Relaxed structures: Ga3Al3Sb2PAs3

A uniaxial stress strained Ga3Al3Sb2PAs3 along [100]. Positive strain is tensile. Indices refer to the conventional cell of the ordered crystal (Cm). On the hexagonal axes of the simpler crystal in which Sb and P aren't told apart, [100] is of the type <10-10>. The atoms and the rest of the lattice relaxed, so that the only stress is the imposed one.

Ga3Al3Sb2PAs3 (Cm), -3% uniaxial strain along [100], relaxed in HSE06 (VASP):
{"group": "Cm", "cell": {"a": 6.878, "b": 12.416, "c": 7.07, "beta": 108.08}, "sites": [["Al", "2a", 0.1707, 0.5, 0.0123], ["Al", "4b", 0.1627, 0.1675, 0.9823], ["As", "2a", 0.2908, 0, 0.8745], ["As", "4b", 0.2892, 0.3373, 0.8752], ["Ga", "2a", 0.1502, 0, 0.5066], ["Ga", "4b", 0.1821, 0.3474, 0.5098], ["P", "2a", 0.2913, 0.5, 0.3744], ["Sb", "4b", 0.2895, 0.1689, 0.3739]]}

Ga3Al3Sb2PAs3 (Cm), -3% uniaxial strain along [100], relaxed in PBEsol (VASP):
{"group": "Cm", "cell": {"a": 6.866, "b": 12.407, "c": 7.056, "beta": 107.98}, "sites": [["Al", "2a", 0.1625, 0.5, 0.9865], ["Al", "4b", 0.1707, 0.1676, 0.0183], ["As", "2a", 0.0426, 0, 0.1263], ["As", "4b", 0.0447, 0.3375, 0.1253], ["Ga", "2a", 0.1832, 0, 0.4938], ["Ga", "4b", 0.1511, 0.3478, 0.49], ["P", "2a", 0.0414, 0.5, 0.6248], ["Sb", "4b", 0.0437, 0.1693, 0.6257]]}

Ga3Al3Sb2PAs3 (Cm), -3% uniaxial strain along [100], relaxed in r2SCAN (VASP):
{"group": "Cm", "cell": {"a": 6.876, "b": 12.413, "c": 7.067, "beta": 108.04}, "sites": [["Al", "2a", 0.1706, 0.5, 0.0124], ["Al", "4b", 0.1626, 0.1675, 0.9817], ["As", "2a", 0.2908, 0, 0.8742], ["As", "4b", 0.2893, 0.3374, 0.8753], ["Ga", "2a", 0.1499, 0, 0.5063], ["Ga", "4b", 0.1821, 0.3475, 0.5102], ["P", "2a", 0.2914, 0.5, 0.3748], ["Sb", "4b", 0.2896, 0.169, 0.3741]]}

Ga3Al3Sb2PAs3 (Cm), -1.5% uniaxial strain along [100], relaxed in HSE06 (VASP):
{"group": "Cm", "cell": {"a": 6.985, "b": 12.352, "c": 7.083, "beta": 108.75}, "sites": [["Al", "2a", 0.1701, 0.5, 0.0117], ["Al", "4b", 0.162, 0.1675, 0.9819], ["As", "2a", 0.2916, 0, 0.8748], ["As", "4b", 0.2906, 0.3372, 0.8757], ["Ga", "2a", 0.1487, 0, 0.5059], ["Ga", "4b", 0.1809, 0.3472, 0.5093], ["P", "2a", 0.2918, 0.5, 0.3747], ["Sb", "4b", 0.2905, 0.1687, 0.3745]]}

Ga3Al3Sb2PAs3 (Cm), -1.5% uniaxial strain along [100], relaxed in PBEsol (VASP):
{"group": "Cm", "cell": {"a": 6.972, "b": 12.336, "c": 7.07, "beta": 108.69}, "sites": [["Al", "2a", 0.1702, 0.5, 0.0128], ["Al", "4b", 0.1618, 0.1676, 0.9814], ["As", "2a", 0.2917, 0, 0.8741], ["As", "4b", 0.2901, 0.3375, 0.8753], ["Ga", "2a", 0.1485, 0, 0.5055], ["Ga", "4b", 0.181, 0.3476, 0.5095], ["P", "2a", 0.2923, 0.5, 0.3755], ["Sb", "4b", 0.2906, 0.169, 0.3749]]}

Ga3Al3Sb2PAs3 (Cm), -1.5% uniaxial strain along [100], relaxed in r2SCAN (VASP):
{"group": "Cm", "cell": {"a": 6.982, "b": 12.347, "c": 7.08, "beta": 108.72}, "sites": [["Al", "2a", 0.1702, 0.5, 0.0118], ["Al", "4b", 0.1619, 0.1675, 0.9813], ["As", "2a", 0.2917, 0, 0.8746], ["As", "4b", 0.2907, 0.3373, 0.8758], ["Ga", "2a", 0.1484, 0, 0.5057], ["Ga", "4b", 0.1808, 0.3474, 0.5096], ["P", "2a", 0.2918, 0.5, 0.3751], ["Sb", "4b", 0.2905, 0.1688, 0.3746]]}

Ga3Al3Sb2PAs3 (Cm), +1.5% uniaxial strain along [100], relaxed in HSE06 (VASP):
{"group": "Cm", "cell": {"a": 7.198, "b": 12.238, "c": 7.101, "beta": 109.98}, "sites": [["Al", "2a", 0.1641, 0.5, 0.9895], ["Al", "4b", 0.1728, 0.1674, 0.0188], ["As", "2a", 0.0404, 0, 0.1244], ["As", "4b", 0.0403, 0.3371, 0.1231], ["Ga", "2a", 0.1874, 0, 0.4953], ["Ga", "4b", 0.1545, 0.347, 0.4919], ["P", "2a", 0.0408, 0.5, 0.6246], ["Sb", "4b", 0.041, 0.1682, 0.6242]]}

Ga3Al3Sb2PAs3 (Cm), +1.5% uniaxial strain along [100], relaxed in PBEsol (VASP):
{"group": "Cm", "cell": {"a": 7.184, "b": 12.217, "c": 7.089, "beta": 109.97}, "sites": [["Al", "2a", 0.1641, 0.5, 0.9886], ["Al", "4b", 0.173, 0.1675, 0.0194], ["As", "2a", 0.0402, 0, 0.125], ["As", "4b", 0.0405, 0.3374, 0.1234], ["Ga", "2a", 0.1878, 0, 0.4957], ["Ga", "4b", 0.1544, 0.3474, 0.4917], ["P", "2a", 0.0404, 0.5, 0.6238], ["Sb", "4b", 0.0409, 0.1684, 0.6238]]}

Ga3Al3Sb2PAs3 (Cm), +1.5% uniaxial strain along [100], relaxed in r2SCAN (VASP):
{"group": "Cm", "cell": {"a": 7.195, "b": 12.236, "c": 7.1, "beta": 109.96}, "sites": [["Al", "2a", 0.164, 0.5, 0.9893], ["Al", "4b", 0.173, 0.1675, 0.0194], ["As", "2a", 0.0404, 0, 0.1244], ["As", "4b", 0.0404, 0.3372, 0.1232], ["Ga", "2a", 0.1873, 0, 0.4952], ["Ga", "4b", 0.1544, 0.3471, 0.4917], ["P", "2a", 0.0407, 0.5, 0.6243], ["Sb", "4b", 0.041, 0.1682, 0.6241]]}

Ga3Al3Sb2PAs3 (Cm), +3% uniaxial strain along [100], relaxed in HSE06 (VASP):
{"group": "Cm", "cell": {"a": 7.304, "b": 12.187, "c": 7.107, "beta": 110.55}, "sites": [["Al", "2a", 0.1644, 0.5, 0.9901], ["Al", "4b", 0.1734, 0.1674, 0.0192], ["As", "2a", 0.0399, 0, 0.1239], ["As", "4b", 0.0393, 0.3371, 0.1225], ["Ga", "2a", 0.1886, 0, 0.496], ["Ga", "4b", 0.1554, 0.3468, 0.4925], ["P", "2a", 0.0405, 0.5, 0.6244], ["Sb", "4b", 0.0402, 0.1679, 0.6236]]}

Ga3Al3Sb2PAs3 (Cm), +3% uniaxial strain along [100], relaxed in PBEsol (VASP):
{"group": "Cm", "cell": {"a": 7.291, "b": 12.167, "c": 7.096, "beta": 110.56}, "sites": [["Al", "2a", 0.1688, 0.5, 0.0108], ["Al", "4b", 0.1596, 0.1675, 0.9801], ["As", "2a", 0.2936, 0, 0.8755], ["As", "4b", 0.2939, 0.3373, 0.8772], ["Ga", "2a", 0.1443, 0, 0.5036], ["Ga", "4b", 0.1781, 0.3472, 0.5076], ["P", "2a", 0.2932, 0.5, 0.3764], ["Sb", "4b", 0.2934, 0.1681, 0.3769]]}

Ga3Al3Sb2PAs3 (Cm), +3% uniaxial strain along [100], relaxed in r2SCAN (VASP):
{"group": "Cm", "cell": {"a": 7.301, "b": 12.188, "c": 7.108, "beta": 110.52}, "sites": [["Al", "2a", 0.1692, 0.5, 0.0101], ["Al", "4b", 0.1598, 0.1674, 0.9802], ["As", "2a", 0.2935, 0, 0.876], ["As", "4b", 0.2941, 0.3371, 0.8774], ["Ga", "2a", 0.1446, 0, 0.5043], ["Ga", "4b", 0.1779, 0.3469, 0.5077], ["P", "2a", 0.2928, 0.5, 0.376], ["Sb", "4b", 0.2931, 0.168, 0.3765]]}

Ga3Al3Sb2PAs3 (Cm), +3% uniaxial strain along [100], other dimensions held, relaxed in HSE06 (VASP):
{"group": "Cm", "cell": {"a": 7.304, "b": 12.293, "c": 7.117, "beta": 109.91}, "sites": [["Al", "2a", 0.169, 0.5, 0.01], ["Al", "4b", 0.1599, 0.1673, 0.9811], ["As", "2a", 0.2929, 0, 0.8758], ["As", "4b", 0.2936, 0.337, 0.8772], ["Ga", "2a", 0.1452, 0, 0.5041], ["Ga", "4b", 0.1781, 0.3468, 0.5075], ["P", "2a", 0.293, 0.5, 0.3757], ["Sb", "4b", 0.2933, 0.168, 0.3764]]}

Ga3Al3Sb2PAs3 (Cm), +3% uniaxial strain along [100], other dimensions held, relaxed in PBEsol (VASP):
{"group": "Cm", "cell": {"a": 7.291, "b": 12.273, "c": 7.104, "beta": 109.88}, "sites": [["Al", "2a", 0.1688, 0.5, 0.0108], ["Al", "4b", 0.1595, 0.1674, 0.9804], ["As", "2a", 0.293, 0, 0.8752], ["As", "4b", 0.2934, 0.3372, 0.8769], ["Ga", "2a", 0.1449, 0, 0.5037], ["Ga", "4b", 0.1784, 0.3472, 0.5077], ["P", "2a", 0.2935, 0.5, 0.3765], ["Sb", "4b", 0.2936, 0.1682, 0.3768]]}

Ga3Al3Sb2PAs3 (Cm), +3% uniaxial strain along [100], other dimensions held, relaxed in r2SCAN (VASP):
{"group": "Cm", "cell": {"a": 7.301, "b": 12.288, "c": 7.115, "beta": 109.9}, "sites": [["Al", "2a", 0.1691, 0.5, 0.0102], ["Al", "4b", 0.1597, 0.1673, 0.9805], ["As", "2a", 0.2929, 0, 0.8757], ["As", "4b", 0.2937, 0.3371, 0.8772], ["Ga", "2a", 0.145, 0, 0.5042], ["Ga", "4b", 0.1782, 0.347, 0.5077], ["P", "2a", 0.293, 0.5, 0.376], ["Sb", "4b", 0.2933, 0.1681, 0.3765]]}
